Relaxed structures: In3GaAs2Sb2

In In3GaAs2Sb2, every As atom was replaced by N or P. Each began in the structure of In3GaAs2Sb2, and the atoms and the lattice relaxed within its symmetry.

In3GaAs2Sb2 (Pm), relaxed in PBEsol (VASP):
{"group": "Pm", "cell": {"a": 7.6, "b": 4.382, "c": 7.636, "beta": 109.44}, "sites": [["As", "1a", 0.1167, 0, 0.3849], ["As", "1b", 0.6397, 0.5, 0.3808], ["Ga", "1b", 0.9946, 0.5, 0.4849], ["In", "1a", 0.0071, 0, 0.0178], ["In", "1a", 0.4952, 0, 0.485], ["In", "1b", 0.5037, 0.5, 0.0164], ["Sb", "1a", 0.6244, 0, 0.8719], ["Sb", "1b", 0.1187, 0.5, 0.8582]]}

In3GaN2Sb2 (Pm), unstable to distortion according to a learned potential, relaxed in PBEsol (VASP):
{"group": "Pm", "cell": {"a": 5.709, "b": 3.255, "c": 9.202, "beta": 102.0}, "sites": [["Ga", "1b", 0.9763, 0.5, 0.4479], ["In", "1a", 0.0482, 0, 0.136], ["In", "1a", 0.4872, 0, 0.4741], ["In", "1b", 0.5411, 0.5, 0.134], ["N", "1a", 0.1099, 0, 0.3837], ["N", "1b", 0.6376, 0.5, 0.3774], ["Sb", "1a", 0.6231, 0, 0.7901], ["Sb", "1b", 0.0766, 0.5, 0.7567]]}

In3GaP2Sb2 (Pm), relaxed in PBEsol (VASP):
{"group": "Pm", "cell": {"a": 7.447, "b": 4.295, "c": 7.537, "beta": 109.31}, "sites": [["Ga", "1b", 0.9919, 0.5, 0.478], ["In", "1a", 0.0103, 0, 0.027], ["In", "1a", 0.4938, 0, 0.4788], ["In", "1b", 0.5061, 0.5, 0.0247], ["P", "1a", 0.1163, 0, 0.3851], ["P", "1b", 0.6404, 0.5, 0.3807], ["Sb", "1a", 0.6238, 0, 0.8696], ["Sb", "1b", 0.1174, 0.5, 0.8562]]}

In3GaP2Sb2 (Pm), held on the lattice of In3GaAs2Sb2, relaxed in PBEsol (VASP):
{"group": "Pm", "cell": {"a": 7.6, "b": 4.382, "c": 7.635, "beta": 109.44}, "sites": [["Ga", "1b", 0.9913, 0.5, 0.4786], ["In", "1a", 0.0092, 0, 0.025], ["In", "1a", 0.4943, 0, 0.4794], ["In", "1b", 0.5065, 0.5, 0.0233], ["P", "1a", 0.1162, 0, 0.3835], ["P", "1b", 0.6393, 0.5, 0.3797], ["Sb", "1a", 0.6243, 0, 0.8715], ["Sb", "1b", 0.1189, 0.5, 0.8589]]}
